Monoclinic BaSrRu2Rh4In8 from first principles

This crystal was derived from BaIrRh2In4 (R-3m) by replacing 50% of the Ba by Sr in an ordered pattern, then replacing Ir by Ru.

r2SCAN: meta-GGA DFT (our DFT code), gave the structure
HSE06: hybrid DFT (our DFT code), relaxed for itself
PBEsol: plane-wave DFT (our DFT code), relaxed for itself

Computing times, on virtual CPUs of a shared AMD EPYC server
Method | k-points | One run
r2SCAN (our DFT code) | 7×4×3 | 91 s on 2 CPUs
r2SCAN (VASP) | 7×4×3 | not given
PBEsol (our DFT code) | 7×4×3 | 70 s on 1 CPU
r2SCAN (our DFT code, second run) | 7×4×3 | 53 s on 2 CPUs
HISS+SOC (our DFT code) | 7×4×3 | 7 min on 16 CPUs
HSE06 (our DFT code) | 7×4×3 | 70 s on 8 CPUs
One run is the wall time to compute the 16-atom cell from scratch, at fixed geometry with those k-points, plus any analysis of its bands, orbitals and charges, which differs between methods.

HSE06 tends to make a metal's bands too wide and its moments too large, so a GGA is often nearer to measurement. The density of states is a broadened average over interpolated bands, and can be 20% or more from the value at the Fermi level itself.

The crystal is monoclinic (P2/m). Its primitive cell in extended XYZ format, in Å:
16
Lattice="-0.9674 3.7734 2.2491 -0.9728 3.7746 -6.7513 -9.4104 -3.7507 2.2451" pbc="T T T"
Rh -3.689 1.739 -4.504
Rh -3.75 1.72 -0.001
Rh -6.694 -1.715 -0.002
Rh -7.601 2.077 -2.257
In -6.425 1.041 -4.51
In -6.46 1.023 0.002
In -3.958 -1.017 0.004
In -4.89 2.774 -2.26
In -7.841 -0.683 2.272
In -7.836 -0.649 -2.282
In -3.51 4.481 -4.53
In -2.548 0.672 -2.224
Sr 0 0 0
Ba -0.97 3.774 -2.251
Ru -5.189 0.011 2.247
Ru -5.192 0.012 -2.253

Property | Method and value
Formation energy (eV/atom) | r2SCAN gives −0.371, HSE06 gives −0.424, PBEsol gives −0.277
Volume per atom (Å³) | r2SCAN gives 22.02, HSE06 gives 21.97, PBEsol gives 21.43
Bulk modulus (GPa) | PBEsol gives 76
Density of states within 0.4 eV of E_F (states/eV per atom) | r2SCAN gives 0.55, HSE06 gives 0.40, PBEsol gives 0.60
Shear modulus (GPa) | PBEsol gives 43

It has no band gap in r2SCAN. It has none in HISS+SOC or HSE06 either.

At 0 K, PBEsol finds no imaginary vibration at the zone centre.